Crystal record: WTaGe2 (P-3m1)

WTaGe2 was derived from WMoAs2 (P-3m1; itself made from MoN by substitution) by replacing Mo by Ta, then replacing As by P, then replacing P by Ge.

GPAW relaxed the cell in PBE, with GPAW's PBE PAW data sets, plane waves to 500 eV, Gaussian smearing of 0.1 eV. A copy was also relaxed with the machine-learned potential MACE-MPA-0, r2SCAN (VASP) and optB88-vdW (VASP).

Computing times, on virtual CPUs of a shared server
Method | k-points | One run
PBE (GPAW) | 12×12×5 | 47 s on 2 CPUs
optB88-vdW (VASP) | 12×12×5 | not given
r2SCAN (VASP) | 12×12×5 | not given
MACE-MPA-0 | n/a | under 1 s on 1 CPU
One run is the wall time to compute the 4-atom cell from scratch, at fixed geometry with those k-points, plus any analysis of its bands, orbitals and charges, which differs between methods.

The cell's proportions changed by 25% as it relaxed. The density of states is a broadened average over interpolated bands, and can be 20% or more from the value at the Fermi level itself.

The crystal is trigonal (P-3m1). Its primitive cell in extended XYZ format, in Å:
4
Lattice="3.109 0 0 -1.5545 2.6925 0 0 0 7.8779" pbc="T T T"
Ge 1.555 0.898 2.036
Ge 0 1.795 5.842
Ta 0 0 0
W 0 0 3.939

At 0 K, PBE finds no imaginary vibration at the zone centre, though MACE-MPA-0 finds it unstable, with imaginary vibration in a supercell of 64 atoms (down to 31i cm⁻¹). In PBE it is unstable against its elements.

Formation energy (eV/atom): PBE gives 0.046, MACE-MPA-0 gives 0.057, optB88-vdW gives 0.087
Volume per atom (Å³): PBE gives 16.49, MACE-MPA-0 gives 16.22, r2SCAN gives 16.35, optB88-vdW gives 16.58
Bulk modulus (GPa): PBE gives 182, MACE-MPA-0 gives 170
Density of states at E_F (states/eV per atom): PBE gives 0.54, r2SCAN gives 0.63, optB88-vdW gives 0.61
Shear modulus (GPa): PBE gives 54, MACE-MPA-0 gives 56
Highest phonon at Γ (cm⁻¹): PBE gives 280, MACE-MPA-0 gives 211, r2SCAN gives 295

It has no band gap in PBE, and the states at the Fermi level are mainly Ta d and W d.